Relaxed structures: MnNiP

In MnNiP, one P atom in 9 (next to 6 Mn and 3 Ni) was replaced by S, As or Se. All runs used one cell of 27 atoms, in which the atoms and the lattice relaxed.

MnNiP (P-62m), spin-polarized, relaxed in PBE:
{"group": "P-62m", "cell": {"a": 5.858, "c": 3.457}, "sites": [["Mn", "3f", 0, 0.6015, 0], ["Ni", "3g", 0, 0.2583, 0.5], ["P", "1a", 0, 0, 0], ["P", "2d", "1/3", "2/3", 0.5]]}

MnNiP (started in P-62m), spin-polarized, relaxed in r2SCAN (doubtful):
{"group": "P31m", "cell": {"a": 5.921, "c": 3.552}, "sites": [["Mn", "3c", 0, 0.5881, 0.0002], ["Ni", "3c", 0, 0.2538, 0.5], ["P", "1a", 0, 0, 0.0001], ["P", "2b", "1/3", "2/3", 0.4997]]}

S substituting for P (next to 6 Mn and 3 Ni) in MnNiP (P-62m), 1 in 9, spin-polarized, relaxed in PBE:
{"group": "R3", "cell": {"a": 10.157, "c": 10.423}, "sites": [["Mn", "9b", 0.0678, 0.2016, 0.6671], ["Mn", "9b", 0.0678, 0.2068, 0.3355], ["Mn", "9b", 0.0685, 0.2082, 0.9972], ["Ni", "9b", 0.1719, 0.7512, 0.5009], ["Ni", "9b", 0.172, 0.7517, 0.1668], ["Ni", "9b", 0.173, 0.7501, 0.832], ["P", "3a", 0, 0, 0.4997], ["P", "3a", 0, 0, 0.834], ["P", "9b", 0, 0.3334, 0.8333], ["P", "9b", 0, 0.666, 0.9999], ["S", "3a", 0, 0, 0.1681]]}

S substituting for P (next to 6 Mn and 3 Ni) in MnNiP (P-62m), 1 in 9, spin-polarized, relaxed in r2SCAN (doubtful):
{"group": "R3", "cell": {"a": 10.302, "c": 10.686}, "sites": [["Mn", "9b", 0.0585, 0.1949, 0], ["Mn", "9b", 0.0599, 0.201, 0.3317], ["Mn", "9b", 0.0599, 0.2005, 0.6684], ["Ni", "9b", 0.1669, 0.7538, 0.1656], ["Ni", "9b", 0.1689, 0.7514, 0.4997], ["Ni", "9b", 0.17, 0.752, 0.8346], ["P", "3a", 0, 0, 0.1681], ["P", "3a", 0, 0, 0.8321], ["P", "9b", 0.0007, 0.3335, 0.5001], ["P", "9b", 0.0009, 0.6671, 0.6666], ["S", "3a", 0, 0, 0.4995]]}

As substituting for P (next to 6 Mn and 3 Ni) in MnNiP (P-62m), 1 in 9, spin-polarized, relaxed in PBE:
{"group": "R3", "cell": {"a": 10.205, "c": 10.406}, "sites": [["As", "3a", 0, 0, 0.1677], ["Mn", "9b", 0.0669, 0.1984, 0.666], ["Mn", "9b", 0.0689, 0.2068, 0.9989], ["Mn", "9b", 0.0689, 0.2088, 0.3352], ["Ni", "9b", 0.1673, 0.7551, 0.8323], ["Ni", "9b", 0.1722, 0.7512, 0.1659], ["Ni", "9b", 0.1737, 0.7529, 0.5015], ["P", "3a", 0, 0, 0.4973], ["P", "3a", 0, 0, 0.8355], ["P", "9b", 0.0006, 0.3338, 0.1668], ["P", "9b", 0.0018, 0.6674, 0.3332]]}

As substituting for P (next to 6 Mn and 3 Ni) in MnNiP (P-62m), 1 in 9, spin-polarized, relaxed in r2SCAN (doubtful):
{"group": "R3", "cell": {"a": 10.321, "c": 10.705}, "sites": [["As", "3a", 0, 0, 0.1673], ["Mn", "9b", 0.058, 0.1943, 0.6663], ["Mn", "9b", 0.0599, 0.2004, 0.9979], ["Mn", "9b", 0.0604, 0.2014, 0.3361], ["Ni", "9b", 0.1641, 0.7555, 0.8321], ["Ni", "9b", 0.169, 0.751, 0.1667], ["Ni", "9b", 0.1708, 0.7527, 0.5009], ["P", "3a", 0, 0, 0.4987], ["P", "3a", 0, 0, 0.8346], ["P", "9b", 0.0001, 0.3339, 0.8334], ["P", "9b", 0.0012, 0.6674, 0.3332]]}

Se substituting for P (next to 6 Mn and 3 Ni) in MnNiP (P-62m), 1 in 9, spin-polarized, relaxed in PBE:
{"group": "R3", "cell": {"a": 10.226, "c": 10.449}, "sites": [["Mn", "9b", 0.0666, 0.1984, 0.6661], ["Mn", "9b", 0.0693, 0.2141, 0.3365], ["Mn", "9b", 0.0695, 0.2119, 0.9977], ["Ni", "9b", 0.1667, 0.7543, 0.8312], ["Ni", "9b", 0.1719, 0.75, 0.1655], ["Ni", "9b", 0.1739, 0.752, 0.5027], ["P", "3a", 0, 0, 0.4969], ["P", "3a", 0, 0, 0.8357], ["P", "9b", 0.0009, 0.334, 0.167], ["P", "9b", 0.0026, 0.6678, 0.3331], ["Se", "3a", 0, 0, 0.1679]]}

Se substituting for P (next to 6 Mn and 3 Ni) in MnNiP (P-62m), 1 in 9, spin-polarized, relaxed in r2SCAN (doubtful):
{"group": "R3", "cell": {"a": 10.356, "c": 10.742}, "sites": [["Mn", "9b", 0.0579, 0.1935, 0.9997], ["Mn", "9b", 0.0612, 0.205, 0.33], ["Mn", "9b", 0.0617, 0.2056, 0.6712], ["Ni", "9b", 0.1621, 0.7577, 0.1636], ["Ni", "9b", 0.1689, 0.751, 0.4999], ["Ni", "9b", 0.1717, 0.7533, 0.8357], ["P", "3a", 0, 0, 0.1692], ["P", "3a", 0, 0, 0.8311], ["P", "9b", 0.0012, 0.3334, 0.5003], ["P", "9b", 0.002, 0.6683, 0.6663], ["Se", "3a", 0, 0, 0.5003]]}
